Crystal record: In5Zn (C2/m)

This crystal was modelled from In5Sn (C2/m) by replacing Sn by Zn.

The geometry is from PBEsol (420 eV cutoff) under symmetry constraints. Values from the hybrid HSE06 follow a separate relaxation.

Computing times, on virtual CPUs of a shared Intel Xeon server
Method | k-points | One run
PBEsol | 8×8×7 | 93 s on 1 CPU
HSE06 | 7×7×6 | 82 s on 6 CPUs
HSE12s | 7×7×6 | 1.7 min on 6 CPUs
One run is the wall time to compute the 6-atom cell from scratch, at fixed geometry with those k-points, plus any analysis of its bands, orbitals and charges, which differs between methods.

PBEsol: This metal's shear constants change too much with the k-mesh or smearing to give. The plasma energy is the unscreened one, from the bands' slopes on the Fermi surface, which was sampled on a fine grid of its own, and not on the k-mesh. It is not the plasmon's energy, which is shifted by transitions between bands. Among metals that have been measured, Drude fits to optical data mostly come within 10% of such values for simple and noble metals. They are up to about 40% lower for transition metals and their compounds, and lower still for strongly correlated ones. The mean over directions is a root mean square. The product ρλ of resistivity and mean free path follows from the Fermi surface alone, which was sampled on a fine grid of its own, and not on the k-mesh. It assumes one mean free path λ for all electrons, and gives neither ρ nor λ by itself. The smaller it is, the less resistivity a thin film's or wire's surfaces add. As a guide to real films it is rough: among metals that have been measured, fits to resistivity against thickness match it for some, and are larger for most, at times tenfold. The mean over directions is a harmonic one. HSE06 tends to make a metal's bands too wide and its moments too large, so a GGA is often nearer to measurement.

The crystal is monoclinic (C2/m). Its primitive cell in extended XYZ format, in Å:
6
Lattice="2.7943 -4.8242 0.0903 2.7943 4.8242 0.0903 -2.0827 0 5.2368" pbc="T T T"
In 0 0 0
In 2.794 -1.559 0.09
In 2.794 1.559 0.09
In 1.753 -3.206 2.709
In 1.753 3.206 2.709
Zn 1.753 0 2.709

Property | PBEsol | HSE06
Formation energy (eV/atom) | 0.065 | 0.046
Volume per atom (Å³) | 23.83 | 25.04
Drude plasma energy (mean over directions), in eV | 9.90 | n/a
Resistivity times mean free path, ρλ (mean over directions), in 10⁻¹⁶ Ω m² | 7.74 | n/a

It has no band gap in PBEsol, and the states at the Fermi level are mainly In p and In s. It has none in HSE06 or HSE12s either. The machine-learned potential SevenNet-l3i5 has no result, as it relaxes the crystal to another structure.

At 0 K, PBEsol finds a vibration that is very soft or unstable. In PBEsol it is unstable against its elements.